Monoclinic In3Ga4P6As from first principles

The starting structure is that of GaP (F-43m), with 1/7 of the P replaced by As and 3/7 of the Ga replaced by In in one ordered arrangement.

r2SCAN: meta-GGA DFT (VASP), gave the structure
HSE06: hybrid DFT (VASP), at the r2SCAN geometry
PBEsol: plane-wave DFT (VASP), relaxed for itself

Computing times, on virtual CPUs of a shared Intel Xeon server
Method | k-points | One run
r2SCAN (VASP) | 6×6×3 | 3.8 min on 6 CPUs
PBEsol (VASP) | 6×6×3 | 3 min on 4 CPUs
LAK (VASP) | 6×6×3 | 10 min on 4 CPUs
HSE06 (VASP) | 4×4×2 | 20 min on 16 CPUs
One run is the wall time to compute the 14-atom cell from scratch, at fixed geometry with those k-points, plus any analysis of its bands, orbitals and charges, which differs between methods. Semilocal runs correct the energies, forces and stresses of HSE06 (VASP) for a coarse k-mesh, and a single run's time leaves them out.

The formation energy's elemental references include orthorhombic P. The HSE06 k-mesh is coarse, which can put its gap about 0.05 eV off.

The crystal is monoclinic (Cm). Its primitive cell in POSCAR format:
In3Ga4P6As
1.0
-4.0054 0 0
2.0027 3.2917 -8.1197
0 -9.8329 0.0021
P Ga As In
6 4 1 3
Direct
0.7247 0.4494 0.9066
0.4294 0.8587 0.02
0.8501 0.7002 0.3163
0.5759 0.1519 0.4584
0.2758 0.5517 0.6147
0.0008 0.0016 0.7579
0.9985 0.997 0.9953
0.7146 0.4293 0.1406
0.1425 0.2851 0.4288
0.2879 0.5758 0.8633
0.1421 0.2841 0.1764
0.4272 0.8544 0.2774
0.8529 0.7059 0.5758
0.5775 0.155 0.7185

At 0 K, the machine-learned potential PET-MAD-S 1.6 finds no imaginary vibration in a supercell of 28 atoms.

Method | Band gap (eV) | Formation energy (eV/atom) | Volume per atom (Å³) | Harmonic-mean electron mass (m_e)
r2SCAN | 1.37 | −0.429 | 22.84 | 0.094
HSE06 | 1.79 | n/a | n/a | 0.101
PBEsol | 0.89 | −0.290 | 22.62 | 0.069

In r2SCAN the gap is direct; the valence edge is mainly P p; the conduction edge is mainly P s and Ga s. The tight-binding model GFN1-xTB has no result, as it failed a test of convergence.